Relaxed structures: Hf3ZrN4

The Zr and Hf atoms of Hf3ZrN4 were arranged in different patterns on the sites that they share. All patterns used one cell of 16 atoms with 8 of these sites, and the atoms and the lattice relaxed.

Hf3ZrN4 (P-1), C2/m order with 42% unlike pairs, relaxed in PBEsol (VASP):
{"group": "P-1", "cell": {"a": 3.186, "b": 5.516, "c": 5.526, "alpha": 80.32, "beta": 89.95, "gamma": 73.22}, "sites": [["Hf", "1a", 0, 0, 0], ["Hf", "2i", 0.2483, 0.5035, 0.748], ["N", "2i", 0.1285, 0.7431, 0.3701], ["N", "2i", 0.3732, 0.2535, 0.1184], ["Zr", "1f", 0.5, 0, 0.5]]}

Hf3ZrN4 (C2/m), C2/m order with 46% unlike pairs, relaxed in PBEsol (VASP):
{"group": "C2/m", "cell": {"a": 11.04, "b": 6.383, "c": 5.512, "beta": 109.54}, "sites": [["Hf", "4i", 0.1258, 0.5, 0.2529], ["Hf", "8j", 0.1249, 0.2488, 0.7502], ["N", "2c", 0, 0, 0.5], ["N", "2d", 0, 0.5, 0.5], ["N", "4f", 0.25, 0.25, 0.5], ["N", "4g", 0, 0.259, 0], ["N", "4i", 0.2476, 0.5, 0.0028], ["Zr", "4i", 0.1237, 0, 0.2461]]}

Hf3ZrN4 (P2/m), relaxed in PBEsol (VASP):
{"group": "P2/m", "cell": {"a": 5.516, "b": 3.188, "c": 5.521, "beta": 109.48}, "sites": [["Hf", "1e", 0.5, 0.5, 0], ["Hf", "1f", 0, 0.5, 0.5], ["Hf", "1g", 0.5, 0, 0.5], ["N", "2m", 0.2532, 0, 0.7465], ["N", "2n", 0.2566, 0.5, 0.2567], ["Zr", "1a", 0, 0, 0]]}
